Relaxed structures: InSiTe3

In InSiTe3, one In atom in 6 was replaced by Fe, Cu or Bi. All runs used one cell of 30 atoms, in which the atoms and the lattice relaxed.

Fe substituting for In in InSiTe3 (P-31m), 1 in 6, spin-polarized, relaxed in r2SCAN+rVV10 (our DFT code):
{"group": "R32", "cell": {"a": 12.206, "c": 21.621}, "sites": [["Fe", "3b", 0, 0, 0.5], ["In", "6c", 0, 0, 0.1678], ["In", "9e", 0, 0.3306, 0.5], ["Si", "18f", 0.0001, 0.6673, 0.8866], ["Te", "18f", 0.1041, 0.8952, 0.4164], ["Te", "18f", 0.1062, 0.2195, 0.0796], ["Te", "18f", 0.1073, 0.2203, 0.7448]]}

Fe substituting for In in InSiTe3 (P-31m), 1 in 6, spin-polarized, relaxed in rVV10 (VASP) (doubtful):
{"group": "R32", "cell": {"a": 12.399, "c": 21.424}, "sites": [["Fe", "3b", 0, 0, 0.5], ["In", "6c", 0, 0, 0.1646], ["In", "9e", 0, 0.3389, 0.5], ["Si", "18f", 0.0003, 0.6721, 0.5544], ["Te", "18f", 0.0936, 0.1962, 0.4204], ["Te", "18f", 0.1021, 0.8864, 0.7415], ["Te", "18f", 0.1085, 0.2202, 0.0739]]}

Cu substituting for In in InSiTe3 (P-31m), 1 in 6, relaxed in r2SCAN+rVV10 (our DFT code):
{"group": "R32", "cell": {"a": 12.151, "c": 21.601}, "sites": [["Cu", "3b", 0, 0, 0.5], ["In", "6c", 0, 0, 0.1661], ["In", "9e", 0, 0.331, 0.5], ["Si", "18f", 0.0003, 0.6682, 0.4466], ["Te", "18f", 0.1015, 0.2085, 0.4166], ["Te", "18f", 0.107, 0.219, 0.7451], ["Te", "18f", 0.1071, 0.22, 0.0782]]}

Cu substituting for In in InSiTe3 (P-31m), 1 in 6, relaxed in rVV10 (VASP):
{"group": "R32", "cell": {"a": 12.405, "c": 21.41}, "sites": [["Cu", "3b", 0, 0, 0.5], ["In", "6c", 0, 0, 0.1671], ["In", "9e", 0, 0.3298, 0.5], ["Si", "18f", 0.0011, 0.6654, 0.1121], ["Te", "18f", 0.1026, 0.2093, 0.413], ["Te", "18f", 0.1082, 0.2207, 0.742], ["Te", "18f", 0.109, 0.2202, 0.0751]]}

Bi substituting for In in InSiTe3 (P-31m), 1 in 6, relaxed in r2SCAN+rVV10 (our DFT code):
{"group": "R32", "cell": {"a": 12.328, "c": 21.847}, "sites": [["Bi", "3b", 0, 0, 0.5], ["In", "6c", 0, 0, 0.1675], ["In", "9e", 0, 0.3335, 0.5], ["Si", "18f", 0.0002, 0.6662, 0.5529], ["Te", "18f", 0.1043, 0.5487, 0.0774], ["Te", "18f", 0.1078, 0.2217, 0.7467], ["Te", "18f", 0.1081, 0.2202, 0.0804]]}

Bi substituting for In in InSiTe3 (P-31m), 1 in 6, relaxed in rVV10 (VASP):
{"group": "R32", "cell": {"a": 12.581, "c": 21.692}, "sites": [["Bi", "3b", 0, 0, 0.5], ["In", "6c", 0, 0, 0.168], ["In", "9e", 0, 0.3336, 0.5], ["Si", "18f", 0.0004, 0.6658, 0.554], ["Te", "18f", 0.1045, 0.5499, 0.0752], ["Te", "18f", 0.1088, 0.2225, 0.7432], ["Te", "18f", 0.1092, 0.2204, 0.0775]]}
